Relaxed structures: La2FeAlO6

Films of La2FeAlO6 with (100) faces were cut to different thicknesses. Each has the bulk's composition, and bare surfaces. The in-plane lattice was held at the bulk's, and all atoms relaxed.

La2FeAlO6 (I4/m), spin-polarized, not the ground state, relaxed in HSE06:
{"group": "I4/m", "cell": {"a": 5.43, "c": 7.759}, "sites": [["Al", "2a", 0, 0, 0], ["Fe", "2b", 0, 0, 0.5], ["La", "4d", 0, 0.5, 0.25], ["O", "4e", 0, 0, 0.2439], ["O", "8h", 0.1959, 0.7091, 0]]}

The (100) surface of La2FeAlO6 (I4/m), 5.4 Å film, spin-polarized, not the ground state, relaxed in HSE06:
20
Lattice="7.7615 0 0 0 5.4311 0 0 0 17.9449" pbc="T T F"
O 0 1.021 6.638
O 3.881 4.272 6.698
La 1.96 5.376 7.502
La 5.801 5.376 7.502
Fe 0 2.483 7.787
O 1.985 2.729 7.817
O 5.777 2.729 7.817
Al 3.881 2.895 7.855
O 3.881 1.122 8.407
O 0 4.362 8.49
O 0 1.594 9.538
O 3.881 3.785 9.455
Al 0 5.251 10.09
O 1.896 5.417 10.128
O 5.866 5.417 10.128
Fe 3.881 0.232 10.158
La 1.921 2.77 10.443
La 5.841 2.77 10.443
O 0 3.875 11.246
O 3.881 1.694 11.307

The (100) surface of La2FeAlO6 (I4/m), 5.4 Å film, spin-polarized, not the ground state, relaxed in PBEsol:
20
Lattice="7.7569 0 0 0 5.4127 0 0 0 17.9449" pbc="T T F"
O 0 0.997 6.643
O 3.878 4.3 6.703
La 1.957 5.366 7.536
La 5.8 5.366 7.536
Fe 0 2.467 7.763
O 1.99 2.716 7.795
O 5.767 2.716 7.795
Al 3.878 2.895 7.836
O 3.878 1.127 8.434
O 0 4.334 8.503
O 3.878 3.785 9.442
O 0 1.579 9.511
Al 0 5.224 10.108
O 1.889 5.403 10.15
O 5.868 5.403 10.15
Fe 3.878 0.239 10.181
La 1.922 2.753 10.409
La 5.835 2.753 10.409
O 0 3.82 11.242
O 3.878 1.709 11.302

The (100) surface of La2FeAlO6 (I4/m), 5.4 Å film, spin-polarized, not the ground state, relaxed in r2SCAN:
20
Lattice="7.7805 0 0 0 5.442 0 0 0 17.9449" pbc="T T F"
O 0 1.023 6.627
O 3.89 4.292 6.698
La 1.963 5.396 7.503
La 5.817 5.396 7.503
Fe 0 2.493 7.772
O 1.996 2.73 7.796
O 5.784 2.73 7.796
Al 3.89 2.904 7.846
O 3.89 1.135 8.427
O 0 4.366 8.501
O 3.89 3.798 9.444
O 0 1.586 9.518
Al 0 5.259 10.098
O 1.894 5.433 10.149
O 5.886 5.433 10.149
Fe 3.89 0.228 10.173
La 1.927 2.767 10.442
La 5.854 2.767 10.442
O 0 3.871 11.247
O 3.89 1.698 11.318

The (100) surface of La2FeAlO6 (I4/m), 8.1 Å film, spin-polarized, not the ground state, relaxed in HSE06:
30
Lattice="7.7615 0 0 0 5.4311 0 0 0 20.6512" pbc="T T F"
O 0 0.917 6.606
O 3.881 4.34 6.683
Fe 0 2.481 7.64
O 1.984 2.71 7.648
O 5.778 2.71 7.648
La 1.953 5.37 7.562
La 5.809 5.37 7.562
Al 3.881 2.872 7.742
O 3.881 1.141 8.514
O 0 4.309 8.681
O 0 1.558 9.326
O 3.881 3.773 9.319
Al 0 0 10.326
O 1.901 0 10.326
Fe 3.881 0 10.326
O 5.861 0 10.326
La 1.898 2.716 10.326
La 5.863 2.716 10.326
O 3.881 1.658 11.332
O 0 3.873 11.326
O 0 1.122 11.97
O 3.881 4.29 12.137
Al 3.881 2.559 12.909
O 1.984 2.721 13.003
O 5.778 2.721 13.003
Fe 0 2.95 13.012
La 1.953 0.061 13.089
La 5.809 0.061 13.089
O 3.881 1.091 13.968
O 0 4.514 14.045

The (100) surface of La2FeAlO6 (I4/m), 8.1 Å film, spin-polarized, not the ground state, relaxed in PBEsol:
30
Lattice="7.7569 0 0 0 5.4127 0 0 0 20.6512" pbc="T T F"
O 0 0.899 6.624
O 3.878 4.341 6.696
Fe 0 2.468 7.632
La 1.949 5.347 7.593
La 5.808 5.347 7.593
O 1.979 2.703 7.658
O 5.778 2.703 7.658
Al 3.878 2.856 7.739
O 3.878 1.131 8.511
O 0 4.303 8.702
O 0 1.562 9.328
O 3.878 3.756 9.326
Al 0 0 10.326
O 1.9 0 10.326
Fe 3.878 0 10.326
O 5.857 0 10.326
La 1.894 2.706 10.326
La 5.863 2.706 10.326
O 3.878 1.657 11.325
O 0 3.85 11.324
O 0 1.11 11.95
O 3.878 4.281 12.14
Al 3.878 2.556 12.913
O 1.979 2.71 12.993
O 5.778 2.71 12.993
Fe 0 2.945 13.019
La 1.949 0.066 13.058
La 5.808 0.066 13.058
O 3.878 1.072 13.955
O 0 4.514 14.027

The (100) surface of La2FeAlO6 (I4/m), 8.1 Å film, spin-polarized, not the ground state, relaxed in r2SCAN:
30
Lattice="7.7805 0 0 0 5.442 0 0 0 20.6512" pbc="T T F"
O 0 0.92 6.597
O 3.89 4.349 6.678
Fe 0 2.49 7.628
O 1.991 2.714 7.639
O 5.79 2.714 7.639
La 1.956 5.383 7.558
La 5.824 5.383 7.558
Al 3.89 2.877 7.734
O 3.89 1.152 8.515
O 0 4.314 8.695
O 0 1.554 9.314
O 3.89 3.785 9.309
Al 0 0 10.326
O 1.903 0 10.326
Fe 3.89 0 10.326
O 5.878 0 10.326
La 1.902 2.721 10.326
La 5.878 2.721 10.326
O 3.89 1.657 11.342
O 0 3.888 11.337
O 0 1.128 11.957
O 3.89 4.29 12.136
Al 3.89 2.565 12.917
O 1.991 2.728 13.012
O 5.79 2.728 13.012
Fe 0 2.952 13.023
La 1.956 0.059 13.093
La 5.824 0.059 13.093
O 3.89 1.093 13.973
O 0 4.522 14.054

The (100) surface of La2FeAlO6 (I4/m), 10.8 Å film, spin-polarized, not the ground state, relaxed in HSE06:
40
Lattice="7.7615 0 0 0 5.4311 0 0 0 23.3575" pbc="T T F"
O 0 0.916 6.604
O 3.881 4.357 6.677
Fe 0 2.48 7.643
O 1.989 2.708 7.643
O 5.773 2.708 7.643
La 1.953 5.377 7.562
La 5.809 5.377 7.562
Al 3.881 2.885 7.733
O 3.881 1.16 8.54
O 0 4.302 8.673
O 0 1.555 9.321
O 3.881 3.781 9.303
Fe 3.881 0.031 10.317
La 1.922 2.711 10.321
La 5.84 2.711 10.321
Al 0 5.392 10.298
O 1.896 5.427 10.294
O 5.866 5.427 10.294
O 3.881 1.665 11.438
O 0 3.827 11.355
O 0 1.051 11.919
O 3.881 4.32 12.002
La 1.959 0.005 13.036
La 5.803 0.005 13.036
Fe 0 2.685 13.041
O 1.985 2.72 13.063
O 5.777 2.72 13.063
Al 3.881 2.755 13.06
O 3.881 1.16 14.037
O 0 4.365 14.054
O 3.881 3.845 14.685
O 0 1.556 14.817
Al 0 5.262 15.625
O 1.892 0.007 15.715
O 5.869 0.007 15.715
Fe 3.881 0.236 15.715
La 1.928 2.77 15.796
La 5.834 2.77 15.796
O 0 3.79 16.681
O 3.881 1.799 16.753

The (100) surface of La2FeAlO6 (I4/m), 10.8 Å film, spin-polarized, not the ground state, relaxed in PBEsol:
40
Lattice="7.7569 0 0 0 5.4127 0 0 0 23.3575" pbc="T T F"
O 0 0.905 6.628
O 3.878 4.362 6.694
Fe 0 2.47 7.644
La 1.949 5.358 7.596
La 5.808 5.358 7.596
O 1.985 2.702 7.658
O 5.771 2.702 7.658
Al 3.878 2.873 7.734
O 3.878 1.154 8.544
O 0 4.295 8.689
O 0 1.561 9.334
O 3.878 3.767 9.315
Fe 3.878 0.038 10.324
La 1.921 2.702 10.322
La 5.836 2.702 10.322
Al 0 5.371 10.304
O 1.894 5.412 10.297
O 5.863 5.412 10.297
O 0 3.802 11.35
O 3.878 1.673 11.436
O 0 1.033 11.921
O 3.878 4.317 12.008
La 1.958 0.004 13.036
La 5.799 0.004 13.036
Fe 0 2.669 13.033
O 1.984 2.707 13.06
Al 3.878 2.748 13.054
O 5.773 2.707 13.06
O 3.878 1.146 14.023
O 0 4.352 14.042
O 3.878 3.824 14.669
O 0 1.552 14.813
Al 0 5.246 15.624
O 1.893 0.004 15.699
O 5.864 0.004 15.699
Fe 3.878 0.236 15.714
La 1.929 2.761 15.761
La 5.827 2.761 15.761
O 3.878 1.801 16.729
O 0 3.757 16.663

The (100) surface of La2FeAlO6 (I4/m), 10.8 Å film, spin-polarized, not the ground state, relaxed in r2SCAN:
40
Lattice="7.7805 0 0 0 5.442 0 0 0 23.3575" pbc="T T F"
O 0 0.922 6.592
O 3.89 4.367 6.668
Fe 0 2.49 7.629
O 1.997 2.712 7.629
O 5.784 2.712 7.629
La 1.956 5.391 7.554
La 5.824 5.391 7.554
Al 3.89 2.89 7.722
O 3.89 1.172 8.54
O 0 4.308 8.68
O 0 1.553 9.308
O 3.89 3.794 9.29
Fe 3.89 0.032 10.314
La 1.927 2.716 10.32
La 5.854 2.716 10.32
Al 0 5.403 10.294
O 1.898 5.439 10.293
O 5.882 5.439 10.293
O 3.89 1.662 11.45
O 0 3.845 11.36
O 0 1.059 11.908
O 3.89 4.318 11.997
La 1.964 0.005 13.038
La 5.817 0.005 13.038
Fe 0 2.689 13.043
O 1.992 2.724 13.065
O 5.788 2.724 13.065
Al 3.89 2.76 13.063
O 3.89 1.168 14.049
O 0 4.369 14.067
O 3.89 3.855 14.678
O 0 1.549 14.818
Al 0 5.273 15.636
O 1.893 0.009 15.728
O 5.887 0.009 15.728
Fe 3.89 0.231 15.728
La 1.934 2.772 15.804
La 5.847 2.772 15.804
O 0 3.796 16.69
O 3.89 1.799 16.766
